Relaxed structures: LaNiPdAs2

Biaxial strain was applied to LaNiPdAs2 in the (110) plane. Positive strain is tensile. The atoms and the rest of the lattice relaxed, so that the only stress is the imposed one.

LaNiPdAs2 (I-4m2), relaxed in PBEsol (our DFT code):
{"group": "I-4m2", "cell": {"a": 4.198, "c": 10.179}, "sites": [["As", "4e", 0, 0, 0.3735], ["La", "2a", 0, 0, 0], ["Ni", "2c", 0, 0.5, 0.25], ["Pd", "2d", 0, 0.5, 0.75]]}

LaNiPdAs2 (I-4m2), relaxed in r2SCAN (our DFT code):
{"group": "I-4m2", "cell": {"a": 4.249, "c": 10.235}, "sites": [["As", "4e", 0, 0, 0.3729], ["La", "2a", 0, 0, 0], ["Ni", "2c", 0, 0.5, 0.25], ["Pd", "2d", 0, 0.5, 0.75]]}

LaNiPdAs2 (started in I-4m2), relaxed in rMS-RPBEl (VASP):
{"group": "F222", "cell": {"a": 5.988, "b": 5.99, "c": 10.225}, "sites": [["As", "8g", 0, 0, 0.3721], ["La", "4a", 0, 0, 0], ["Ni", "4c", 0.25, 0.25, 0.25], ["Pd", "4d", 0.25, 0.25, 0.75]]}

LaNiPdAs2 (I-4m2), relaxed in HISS (our DFT code):
{"group": "I-4m2", "cell": {"a": 4.253, "c": 9.983}, "sites": [["As", "4e", 0, 0, 0.3744], ["La", "2a", 0, 0, 0], ["Ni", "2c", 0, 0.5, 0.25], ["Pd", "2d", 0, 0.5, 0.75]]}

LaNiPdAs2 (I-4m2), relaxed in HSE06 (our DFT code):
{"group": "I-4m2", "cell": {"a": 4.256, "c": 10.052}, "sites": [["As", "4e", 0, 0, 0.3737], ["La", "2a", 0, 0, 0], ["Ni", "2c", 0, 0.5, 0.25], ["Pd", "2d", 0, 0.5, 0.75]]}

LaNiPdAs2 (started in I-4m2), relaxed in rev-vdW-DF2 (CP2K):
{"group": "F222", "cell": {"a": 6.033, "b": 6.033, "c": 10.359}, "sites": [["As", "8g", 0, 0, 0.3733], ["La", "4a", 0, 0, 0], ["Ni", "4c", 0.25, 0.25, 0.25], ["Pd", "4d", 0.25, 0.25, 0.75]]}

LaNiPdAs2 (I-4m2), +0.5% biaxial strain in the (110) plane, relaxed in PBEsol (our DFT code):
{"group": "F222", "cell": {"a": 5.905, "b": 5.966, "c": 10.23}, "sites": [["As", "8g", 0, 0, 0.3735], ["La", "4a", 0, 0, 0], ["Ni", "4c", 0.25, 0.25, 0.25], ["Pd", "4d", 0.25, 0.25, 0.75]]}

LaNiPdAs2 (I-4m2), +0.5% biaxial strain in the (110) plane, relaxed in r2SCAN (our DFT code):
{"group": "F222", "cell": {"a": 5.975, "b": 6.037, "c": 10.291}, "sites": [["As", "8g", 0, 0, 0.3729], ["La", "4a", 0, 0, 0], ["Ni", "4c", 0.25, 0.25, 0.25], ["Pd", "4d", 0.25, 0.25, 0.75]]}

LaNiPdAs2 (I-4m2), +0.5% biaxial strain in the (110) plane, relaxed in rMS-RPBEl (VASP):
{"group": "F222", "cell": {"a": 5.955, "b": 6.018, "c": 10.281}, "sites": [["As", "8g", 0, 0, 0.3721], ["La", "4a", 0, 0, 0], ["Ni", "4c", 0.25, 0.25, 0.25], ["Pd", "4d", 0.25, 0.25, 0.75]]}

LaNiPdAs2 (I-4m2), +0.5% biaxial strain in the (110) plane, relaxed in HSE06 (our DFT code):
{"group": "F222", "cell": {"a": 5.987, "b": 6.048, "c": 10.102}, "sites": [["As", "8g", 0, 0, 0.3737], ["La", "4a", 0, 0, 0], ["Ni", "4c", 0.25, 0.25, 0.25], ["Pd", "4d", 0.25, 0.25, 0.75]]}

LaNiPdAs2 (I-4m2), +1% biaxial strain in the (110) plane, relaxed in PBEsol (our DFT code):
{"group": "F222", "cell": {"a": 5.874, "b": 5.996, "c": 10.281}, "sites": [["As", "8g", 0, 0, 0.3734], ["La", "4a", 0, 0, 0], ["Ni", "4c", 0.25, 0.25, 0.25], ["Pd", "4d", 0.25, 0.25, 0.75]]}

LaNiPdAs2 (I-4m2), +1% biaxial strain in the (110) plane, relaxed in r2SCAN (our DFT code):
{"group": "F222", "cell": {"a": 5.943, "b": 6.067, "c": 10.342}, "sites": [["As", "8g", 0, 0, 0.3728], ["La", "4a", 0, 0, 0], ["Ni", "4c", 0.25, 0.25, 0.25], ["Pd", "4d", 0.25, 0.25, 0.75]]}

LaNiPdAs2 (I-4m2), +1% biaxial strain in the (110) plane, relaxed in rMS-RPBEl (VASP):
{"group": "F222", "cell": {"a": 5.923, "b": 6.048, "c": 10.332}, "sites": [["As", "8g", 0, 0, 0.372], ["La", "4a", 0, 0, 0], ["Ni", "4c", 0.25, 0.25, 0.25], ["Pd", "4d", 0.25, 0.25, 0.75]]}

LaNiPdAs2 (I-4m2), +1% biaxial strain in the (110) plane, relaxed in HSE06 (our DFT code):
{"group": "F222", "cell": {"a": 5.956, "b": 6.078, "c": 10.152}, "sites": [["As", "8g", 0, 0, 0.3738], ["La", "4a", 0, 0, 0], ["Ni", "4c", 0.25, 0.25, 0.25], ["Pd", "4d", 0.25, 0.25, 0.75]]}

LaNiPdAs2 (I-4m2), +1.5% biaxial strain in the (110) plane, relaxed in PBEsol (our DFT code):
{"group": "F222", "cell": {"a": 5.845, "b": 6.025, "c": 10.332}, "sites": [["As", "8g", 0, 0, 0.3733], ["La", "4a", 0, 0, 0], ["Ni", "4c", 0.25, 0.25, 0.25], ["Pd", "4d", 0.25, 0.25, 0.75]]}

LaNiPdAs2 (I-4m2), +1.5% biaxial strain in the (110) plane, relaxed in r2SCAN (our DFT code):
{"group": "F222", "cell": {"a": 5.913, "b": 6.097, "c": 10.393}, "sites": [["As", "8g", 0, 0, 0.3726], ["La", "4a", 0, 0, 0], ["Ni", "4c", 0.25, 0.25, 0.25], ["Pd", "4d", 0.25, 0.25, 0.75]]}

LaNiPdAs2 (I-4m2), +1.5% biaxial strain in the (110) plane, relaxed in rMS-RPBEl (VASP):
{"group": "F222", "cell": {"a": 5.893, "b": 6.078, "c": 10.383}, "sites": [["As", "8g", 0, 0, 0.3719], ["La", "4a", 0, 0, 0], ["Ni", "4c", 0.25, 0.25, 0.25], ["Pd", "4d", 0.25, 0.25, 0.75]]}

LaNiPdAs2 (I-4m2), +1.5% biaxial strain in the (110) plane, relaxed in HISS (our DFT code):
{"group": "F222", "cell": {"a": 5.925, "b": 6.105, "c": 10.127}, "sites": [["As", "8g", 0, 0, 0.3747], ["La", "4a", 0, 0, 0], ["Ni", "4c", 0.25, 0.25, 0.25], ["Pd", "4d", 0.25, 0.25, 0.75]]}

LaNiPdAs2 (I-4m2), +1.5% biaxial strain in the (110) plane, relaxed in HSE06 (our DFT code):
{"group": "F222", "cell": {"a": 5.925, "b": 6.109, "c": 10.203}, "sites": [["As", "8g", 0, 0, 0.3738], ["La", "4a", 0, 0, 0], ["Ni", "4c", 0.25, 0.25, 0.25], ["Pd", "4d", 0.25, 0.25, 0.75]]}

LaNiPdAs2 (I-4m2), +1.5% biaxial strain in the (110) plane, relaxed in rev-vdW-DF2 (CP2K):
{"group": "F222", "cell": {"a": 5.937, "b": 6.124, "c": 10.512}, "sites": [["As", "8g", 0, 0, 0.3731], ["La", "4a", 0, 0, 0], ["Ni", "4c", 0.25, 0.25, 0.25], ["Pd", "4d", 0.25, 0.25, 0.75]]}

LaNiPdAs2 (I-4m2), +1.5% biaxial strain in the (110) plane, other dimensions held, relaxed in PBEsol (our DFT code):
{"group": "F222", "cell": {"a": 5.937, "b": 6.025, "c": 10.332}, "sites": [["As", "8g", 0, 0, 0.3725], ["La", "4a", 0, 0, 0], ["Ni", "4c", 0.25, 0.25, 0.25], ["Pd", "4d", 0.25, 0.25, 0.75]]}

LaNiPdAs2 (I-4m2), +1.5% biaxial strain in the (110) plane, other dimensions held, relaxed in r2SCAN (our DFT code):
{"group": "F222", "cell": {"a": 6.007, "b": 6.097, "c": 10.393}, "sites": [["As", "8g", 0, 0, 0.3718], ["La", "4a", 0, 0, 0], ["Ni", "4c", 0.25, 0.25, 0.25], ["Pd", "4d", 0.25, 0.25, 0.75]]}

LaNiPdAs2 (I-4m2), +1.5% biaxial strain in the (110) plane, other dimensions held, relaxed in rMS-RPBEl (VASP):
{"group": "F222", "cell": {"a": 5.987, "b": 6.078, "c": 10.383}, "sites": [["As", "8g", 0, 0, 0.371], ["La", "4a", 0, 0, 0], ["Ni", "4c", 0.25, 0.25, 0.25], ["Pd", "4d", 0.25, 0.25, 0.75]]}

LaNiPdAs2 (I-4m2), +1.5% biaxial strain in the (110) plane, other dimensions held, relaxed in HSE06 (our DFT code):
{"group": "F222", "cell": {"a": 6.018, "b": 6.109, "c": 10.203}, "sites": [["As", "8g", 0, 0, 0.373], ["La", "4a", 0, 0, 0], ["Ni", "4c", 0.25, 0.25, 0.25], ["Pd", "4d", 0.25, 0.25, 0.75]]}
